Computed properties of Cu2ZnGeSe4 (Ama2)

This crystal was built from Cu2ZnGeSe4 (I-42m) by rearranging the Cu and Zn atoms into a pattern of space group Ama2.

How was it computed?
We optimised the atoms and lattice with plane-wave r2SCAN in VASP, keeping the symmetry. We then ran the hybrid HSE06 (VASP) on the result. For comparison we relaxed it with PBEsol (GPAW) and the machine-learned potential PET-MAD-S 1.6.

Computing times, on virtual CPUs of a shared Intel Xeon server
Method | k-points | One run
r2SCAN (VASP) | 4×4×4 | not given
r2SCAN (GPAW) | 4×4×4 | 15 min on 8 CPUs
PBEsol (GPAW) | 4×4×4 | 5.8 min on 6 CPUs
HSE06 (VASP) | 3×3×2 | not given
PET-MAD-S 1.6 | n/a | under 1 s on 1 CPU
One run is the wall time to compute the 16-atom cell from scratch, at fixed geometry with those k-points, plus any analysis of its bands, orbitals and charges, which differs between methods.

Where are the atoms?
The crystal is orthorhombic, Ama2 (No. 40), with a = 7.928 Å, b = 7.917 Å, c = 11.109 Å. Its sites are Cu 4a (0, 0, 0.5027), 4b (1/4, 0.242, 0.7507); Zn 4a (0, 0, 0.9971); Ge 4b (1/4, 0.264, 0.2497); Se 4b (1/4, 0.002, 0.6201), 4b (1/4, 0.002, 0.1305), 8c (0.001, 0.244, 0.3745). Zn has 4 Se at 2.44 to 2.47 Å; Cu has 4 Se at 2.37 to 2.45 Å; Ge has 4 Se at 2.37 to 2.46 Å.

What does the calculation predict?
Property | r2SCAN | HSE06 | PBEsol | PET-MAD-S 1.6
Band gap (eV) | 0.05 | 0.79 | 0.00 | n/a
Formation energy (eV/atom) | −0.437 | n/a | −0.339 | −0.437
Volume per atom (Å³) | 21.79 | n/a | 21.51 | 21.84
Bulk modulus (GPa) | n/a | n/a | n/a | 63

The r2SCAN gap is so narrow that the bands may be crossed or inverted.

What has been measured?
A sample of this composition has been made, with a cell that fits I-4 (quoted by Rondiya et al., 2021).

What is known of its stability?
At 0 K, PET-MAD-S 1.6 finds no imaginary vibration in a supercell of 64 atoms. In r2SCAN another ordering, of space group C2, lies 6 meV/atom lower.